Magnetic moments of Hf9V3WAs (P63/mmc)

The starting structure is that of Hf9W4As (P63/mmc), with the W on one of its sites replaced by V.

VASP relaxed the atoms and the lattice in PBE, with PBE PAW potentials (V_pv, As, Hf_pv, W_sv), a 520 eV cutoff, Gaussian smearing of 0.1 eV and 4×4×3 k-points along the computed cell's own vectors. The spins are collinear and spin–orbit coupling is left out, so no moment has an orbital part. An atom's moment is the part within a sphere round it, so the atoms' moments needn't add up to the cell's.

Computing times, on virtual CPUs of a shared Intel Xeon server
Method | k-points | Work | Runs | Total CPU time
PBE (VASP) | 4×4×3 | 1 cell of 28 atoms, relaxed | 4 | 6.3 h
A total includes any relaxation, mostly from another method's geometry, and further runs for band edges, spin states, other properties or references, whose cells and meshes can differ.

The PBE formation energy is against the pure elements, each relaxed by the same method, and has no fitted corrections. In a test on known compounds, such values lay typically 0.05 eV per atom from measured enthalpies, and over 0.18 in one case of ten. It doesn't show whether the crystal is stable against other compounds.

Property | Method and value
Net spin moment of the 28-atom cell | PBE gives 0.00 μB
Formation energy | PBE gives −0.189 eV/atom
Volume | PBE gives 19.74 Å³ per atom

In PBE the state given has no atom with a moment of 0.1 μB or more, and no gap or one of under 0.1 eV. Its spins started with sizes of 2.5 μB on V. The crystal was first relaxed from a start with parallel spins, and two other patterns of signs were then tried at that geometry. Both ended with much the same moments as the first. An order that wasn't tried may lie lower. The relaxation kept the symmetry of the atoms and their starting spins. Any distortions of under 0.02 Å were then averaged out.

The crystal is hexagonal, P63/mmc (No. 194), with a = 8.618 Å, c = 8.595 Å. These and the sites are of the conventional cell, and the computed one has 28 atoms.

Element | Site | Position | Spin moment in PBE (μB)
V | 6h | 0.2159, 0.1080, 1/4 | 0.00
As | 2c | 1/3, 2/3, 1/4 | 0.00
Hf | 12k | 0.1952, 0.3904, 0.0458 | 0.00
Hf | 6h | 0.5404, 0.0807, 1/4 | 0.00
W | 2a | 0, 0, 0 | 0.00